Relaxed structures: Tl4AgInH8

In Tl4AgInH8, every In atom was replaced by Al or Sc. Each began in the structure of Tl4AgInH8, and the atoms and the lattice relaxed within its symmetry.

Tl4AgInH8 (Cmmm), unstable to distortion according to a learned potential, relaxed in LDA (CP2K):
{"group": "Cmmm", "cell": {"a": 6.784, "b": 7.858, "c": 8.625}, "sites": [["Ag", "2c", 0, 0.5, 0.5], ["H", "4h", 0.2478, 0, 0.5], ["H", "4i", 0, 0.2307, 0], ["H", "4k", 0, 0, 0.2256], ["H", "4l", 0, 0.5, 0.3038], ["In", "2a", 0, 0, 0], ["Tl", "8m", 0.25, 0.25, 0.2696]]}

Tl4AgAlH8 (Cmmm), unstable to distortion according to a learned potential, relaxed in LDA (CP2K):
{"group": "Cmmm", "cell": {"a": 7.554, "b": 7.936, "c": 7.239}, "sites": [["Ag", "2c", 0, 0.5, 0.5], ["Al", "2a", 0, 0, 0], ["H", "4g", 0.2259, 0, 0], ["H", "4j", 0, 0.2899, 0.5], ["H", "4k", 0, 0, 0.234], ["H", "4l", 0, 0.5, 0.2686], ["Tl", "8m", 0.25, 0.25, 0.2381]]}

Tl4AgScH8 (Cmmm), unstable to distortion according to a learned potential, relaxed in LDA (CP2K):
{"group": "Cmmm", "cell": {"a": 7.062, "b": 7.75, "c": 7.313}, "sites": [["Ag", "2c", 0, 0.5, 0.5], ["H", "4g", 0.2243, 0.5, 0], ["H", "4j", 0, 0.2837, 0.5], ["H", "4k", 0, 0, 0.271], ["H", "4l", 0, 0.5, 0.2721], ["Sc", "2a", 0, 0, 0], ["Tl", "8m", 0.25, 0.25, 0.238]]}
